Relaxed structures: VCoGe

In VCoGe, a fraction x of the Ge atoms was replaced by Si. Every composition used one cell of 12 atoms with 4 of these sites, and the atoms and the lattice relaxed.

VCoGe (F-43m), relaxed in HSE06 (our DFT code):
{"group": "F-43m", "cell": {"a": 5.439}, "sites": [["Co", "4c", 0.25, 0.25, 0.25], ["Ge", "4b", 0, 0, 0.5], ["V", "4a", 0, 0, 0]]}

V4Co4SiGe3 (P-43m), relaxed in HSE06 (our DFT code):
{"group": "P-43m", "cell": {"a": 5.416}, "sites": [["Co", "4e", 0.253, 0.253, 0.253], ["Ge", "3d", 0, 0, 0.5], ["Si", "1b", 0.5, 0.5, 0.5], ["V", "1a", 0, 0, 0], ["V", "3c", 0, 0.5, 0.5]]}

V4Co4SiGe3 (P-43m), relaxed in r2SCAN (our DFT code):
{"group": "P-43m", "cell": {"a": 5.447}, "sites": [["Co", "4e", 0.2531, 0.2531, 0.2531], ["Ge", "3d", 0, 0, 0.5], ["Si", "1b", 0.5, 0.5, 0.5], ["V", "1a", 0, 0, 0], ["V", "3c", 0, 0.5, 0.5]]}

V4Co4SiGe3 (P-43m), relaxed in LDA (GPAW):
{"group": "P-43m", "cell": {"a": 5.384}, "sites": [["Co", "4e", 0.253, 0.253, 0.253], ["Ge", "3d", 0, 0, 0.5], ["Si", "1b", 0.5, 0.5, 0.5], ["V", "1a", 0, 0, 0], ["V", "3c", 0, 0.5, 0.5]]}

V2Co2SiGe (P-4m2), relaxed in HSE06 (our DFT code):
{"group": "P-4m2", "cell": {"a": 3.813, "c": 5.397}, "sites": [["Co", "2g", 0, 0.5, 0.7442], ["Ge", "1b", 0.5, 0.5, 0], ["Si", "1d", 0, 0, 0.5], ["V", "1a", 0, 0, 0], ["V", "1c", 0.5, 0.5, 0.5]]}

V2Co2SiGe (P-4m2), relaxed in r2SCAN (our DFT code):
{"group": "P-4m2", "cell": {"a": 3.835, "c": 5.427}, "sites": [["Co", "2g", 0, 0.5, 0.7441], ["Ge", "1b", 0.5, 0.5, 0], ["Si", "1d", 0, 0, 0.5], ["V", "1a", 0, 0, 0], ["V", "1c", 0.5, 0.5, 0.5]]}

V2Co2SiGe (P-4m2), relaxed in LDA (GPAW):
{"group": "P-4m2", "cell": {"a": 3.792, "c": 5.366}, "sites": [["Co", "2g", 0, 0.5, 0.7443], ["Ge", "1b", 0.5, 0.5, 0], ["Si", "1d", 0, 0, 0.5], ["V", "1a", 0, 0, 0], ["V", "1c", 0.5, 0.5, 0.5]]}

V4Co4Si3Ge (P-43m), relaxed in HSE06 (our DFT code):
{"group": "P-43m", "cell": {"a": 5.371}, "sites": [["Co", "4e", 0.2528, 0.2528, 0.7472], ["Ge", "1a", 0, 0, 0], ["Si", "3c", 0, 0.5, 0.5], ["V", "1b", 0.5, 0.5, 0.5], ["V", "3d", 0, 0, 0.5]]}

V4Co4Si3Ge (P-43m), relaxed in r2SCAN (our DFT code):
{"group": "P-43m", "cell": {"a": 5.403}, "sites": [["Co", "4e", 0.2528, 0.2528, 0.7472], ["Ge", "1a", 0, 0, 0], ["Si", "3c", 0, 0.5, 0.5], ["V", "1b", 0.5, 0.5, 0.5], ["V", "3d", 0, 0, 0.5]]}

V4Co4Si3Ge (P-43m), relaxed in LDA (GPAW):
{"group": "P-43m", "cell": {"a": 5.344}, "sites": [["Co", "4e", 0.2528, 0.2528, 0.7472], ["Ge", "1a", 0, 0, 0], ["Si", "3c", 0, 0.5, 0.5], ["V", "1b", 0.5, 0.5, 0.5], ["V", "3d", 0, 0, 0.5]]}

VCoSi (F-43m), relaxed in HSE06 (our DFT code):
{"group": "F-43m", "cell": {"a": 5.349}, "sites": [["Co", "4c", 0.25, 0.25, 0.25], ["Si", "4b", 0, 0, 0.5], ["V", "4a", 0, 0, 0]]}
